Relaxed structures: Bi4Sb2Te5Se

In Bi4Sb2Te5Se, every Sb atom was replaced by P or Nb. Each began in the structure of Bi4Sb2Te5Se, and the atoms and the lattice relaxed within its symmetry.

Bi4Sb2Te5Se (P3m1), relaxed in PBE+D3(BJ) (VASP):
{"group": "P3m1", "cell": {"a": 4.346, "c": 23.546}, "sites": [["Bi", "1a", 0, 0, 0.8721], ["Bi", "1b", "1/3", "2/3", 0.2951], ["Bi", "1b", "1/3", "2/3", 0.5387], ["Bi", "1c", "2/3", "1/3", 0.699], ["Sb", "1a", 0, 0, 0.1268], ["Sb", "1c", "2/3", "1/3", 0.4698], ["Se", "1a", 0, 0, 0.6356], ["Te", "1a", 0, 0, 0.3699], ["Te", "1b", "1/3", "2/3", 0.0555], ["Te", "1b", "1/3", "2/3", 0.7838], ["Te", "1c", "2/3", "1/3", 0.2075], ["Te", "1c", "2/3", "1/3", 0.9463]]}

Bi4Nb2Te5Se (P3m1), held on the lattice of Bi4Sb2Te5Se, relaxed in PBE+D3(BJ) (VASP):
{"group": "P3m1", "cell": {"a": 4.35, "c": 23.427}, "sites": [["Bi", "1a", 0, 0, 0.8738], ["Bi", "1b", "1/3", "2/3", 0.2932], ["Bi", "1b", "1/3", "2/3", 0.5233], ["Bi", "1c", "2/3", "1/3", 0.6977], ["Nb", "1a", 0, 0, 0.1252], ["Nb", "1c", "2/3", "1/3", 0.4615], ["Se", "1a", 0, 0, 0.6347], ["Te", "1a", 0, 0, 0.3922], ["Te", "1b", "1/3", "2/3", 0.0687], ["Te", "1b", "1/3", "2/3", 0.7846], ["Te", "1c", "2/3", "1/3", 0.1969], ["Te", "1c", "2/3", "1/3", 0.9481]]}
